Relaxed structures: Ru5CoAl6

One point defect at a time was put into Ru5CoAl6: Al vacancy (14-fold site); Co-on-Ru antisite (site 2 of 3); N interstitial. The perfect cell has 24 atoms. Its lattice was held, and the atoms relaxed.

Ru5CoAl6 (P4/mmm), relaxed in r2SCAN:
{"group": "P4/mmm", "cell": {"a": 4.176, "c": 8.925}, "sites": [["Al", "2f", 0, 0.5, 0], ["Al", "4i", 0, 0.5, 0.3374], ["Co", "1d", 0.5, 0.5, 0.5], ["Ru", "1b", 0, 0, 0.5], ["Ru", "2g", 0, 0, 0.1691], ["Ru", "2h", 0.5, 0.5, 0.1702]]}

Ru5CoAl6 (P4/mmm), relaxed in PBEsol:
{"group": "P4/mmm", "cell": {"a": 4.172, "c": 8.891}, "sites": [["Al", "2f", 0, 0.5, 0], ["Al", "4i", 0, 0.5, 0.3374], ["Co", "1d", 0.5, 0.5, 0.5], ["Ru", "1b", 0, 0, 0.5], ["Ru", "2g", 0, 0, 0.1691], ["Ru", "2h", 0.5, 0.5, 0.1699]]}

A neutral Al vacancy (14-fold site) in Ru5CoAl6 (P4/mmm), 24-atom cell, relaxed in r2SCAN:
23
Lattice="-4.1761 4.1761 0 -4.1761 -4.1761 0 4.1761 0 8.9251" pbc="T T T"
Al -4.176 -2.088 0.003
Al -4.176 2.088 0.003
Al -2.088 0 0.073
Ru -4.214 0 1.521
Ru 0.038 0 1.521
Ru -2.088 -2.177 1.576
Ru -2.088 2.177 1.576
Al -4.176 -2.088 3.022
Al -2.088 0 3.006
Al -4.176 2.088 3.022
Ru -4.255 0 4.41
Ru 0.079 0 4.41
Co -2.088 -2.081 4.462
Co -2.088 2.081 4.462
Al 0 -2.088 5.899
Al -2.088 0 5.854
Al 2.088 0 5.915
Al 0 2.088 5.899
Ru -2.088 -2.09 7.404
Ru -4.186 0 7.416
Ru 0.009 0 7.416
Ru -2.088 2.09 7.404
Al -2.088 0 8.884

A neutral Al vacancy (14-fold site) in Ru5CoAl6 (P4/mmm), 24-atom cell, relaxed in PBEsol:
23
Lattice="-4.172 4.172 0 -4.172 -4.172 0 4.172 0 8.891" pbc="T T T"
Al -4.172 -2.086 0.008
Al -4.172 2.086 0.008
Al -2.086 0 0.08
Ru -4.224 0 1.528
Ru 0.052 0 1.528
Ru -2.086 -2.167 1.562
Ru -2.086 2.167 1.562
Al -4.172 -2.086 3.01
Al -2.086 0 2.991
Al -4.172 2.086 3.01
Co -2.086 -2.091 4.433
Ru -4.241 0 4.396
Ru 0.069 0 4.396
Co -2.086 2.091 4.433
Al -2.086 0 5.832
Al 0 -2.086 5.874
Al 2.086 0 5.881
Al 0 2.086 5.874
Ru -2.086 -2.091 7.379
Ru -4.182 0 7.388
Ru 0.01 0 7.388
Ru -2.086 2.091 7.379
Al -2.086 0 8.855

A neutral Co-on-Ru antisite (site 2 of 3) in Ru5CoAl6 (P4/mmm), 24-atom cell, relaxed in r2SCAN:
{"group": "I4/mmm", "cell": {"a": 5.906, "c": 17.85}, "sites": [["Al", "8f", 0.25, 0.25, 0.25], ["Al", "16m", 0.2478, 0.2478, 0.0806], ["Co", "2a", 0, 0, 0], ["Co", "4c", 0, 0.5, 0], ["Ru", "2b", 0, 0, 0.5], ["Ru", "4e", 0, 0, 0.1638], ["Ru", "4e", 0, 0, 0.3348], ["Ru", "8g", 0, 0.5, 0.1642]]}

A neutral Co-on-Ru antisite (site 2 of 3) in Ru5CoAl6 (P4/mmm), 24-atom cell, relaxed in PBEsol:
{"group": "I4/mmm", "cell": {"a": 5.9, "c": 17.782}, "sites": [["Al", "8f", 0.25, 0.25, 0.25], ["Al", "16m", 0.2475, 0.2475, 0.0805], ["Co", "2a", 0, 0, 0], ["Co", "4c", 0, 0.5, 0], ["Ru", "2b", 0, 0, 0.5], ["Ru", "4e", 0, 0, 0.1641], ["Ru", "4e", 0, 0, 0.3351], ["Ru", "8g", 0, 0.5, 0.1643]]}

A neutral N interstitial in Ru5CoAl6 (P4/mmm), 24-atom cell, relaxed in r2SCAN:
25
Lattice="-4.1761 4.1761 0 -4.1761 -4.1761 0 4.1761 0 8.9251" pbc="T T T"
Al -2.089 -0.03 0.014
Ru -2.089 -2.109 1.534
N -6.265 -0.03 1.509
Ru -4.167 -0.03 1.521
Ru -0.012 -0.03 1.521
Ru -2.089 2.049 1.534
Al -2.089 -0.03 3.032
Al -4.177 -2.118 3.067
Al -4.177 2.058 3.067
Al -6.265 -0.03 3.321
Co -2.089 -2.096 4.501
Ru -4.144 -0.03 4.5
Ru -0.035 -0.03 4.5
Co -2.089 2.036 4.501
Al -0.001 -2.118 5.936
Al -2.089 -0.03 5.944
Al 2.087 -0.03 5.937
Al -0.001 2.058 5.936
Ru -2.089 -2.15 7.395
Ru -4.21 -0.03 7.411
Ru 0.032 -0.03 7.411
Ru -2.089 2.089 7.395
Al -2.089 -0.03 8.621
Al -0.001 -2.118 8.887
Al -0.001 2.058 8.887

A neutral N interstitial in Ru5CoAl6 (P4/mmm), 24-atom cell, relaxed in PBEsol:
25
Lattice="-4.172 4.172 0 -4.172 -4.172 0 4.172 0 8.891" pbc="T T T"
Al -2.087 -0.03 0.023
Ru -2.087 -2.115 1.524
N -6.259 -0.03 1.505
Ru -4.172 -0.03 1.516
Ru -0.002 -0.03 1.516
Ru -2.087 2.055 1.524
Al -2.087 -0.03 3.012
Al -4.173 -2.116 3.054
Al -4.173 2.056 3.054
Al -6.259 -0.03 3.323
Co -2.087 -2.089 4.484
Ru -4.135 -0.03 4.483
Ru -0.04 -0.03 4.483
Co -2.087 2.029 4.484
Al -0.001 -2.116 5.911
Al -2.087 -0.03 5.92
Al 2.085 -0.03 5.911
Al -0.001 2.056 5.911
Ru -2.087 -2.153 7.37
Ru -4.211 -0.03 7.382
Ru 0.037 -0.03 7.382
Ru -2.087 2.092 7.37
Al -2.087 -0.03 8.578
Al -0.001 -2.116 8.858
Al -0.001 2.056 8.858
